Relaxed structures: NbN

In NbN, every Nb atom was replaced by In or W. Each began in the structure of NbN, and the atoms and the lattice relaxed within its symmetry.

WN (P63mc), held on the lattice of NbN, relaxed in PBE (VASP):
{"group": "P6_3mc", "cell": {"a": 3.187, "c": 6.01}, "sites": [["N", "2b", "1/3", "2/3", 0.3578], ["W", "2b", "1/3", "2/3", 0.0272]]}
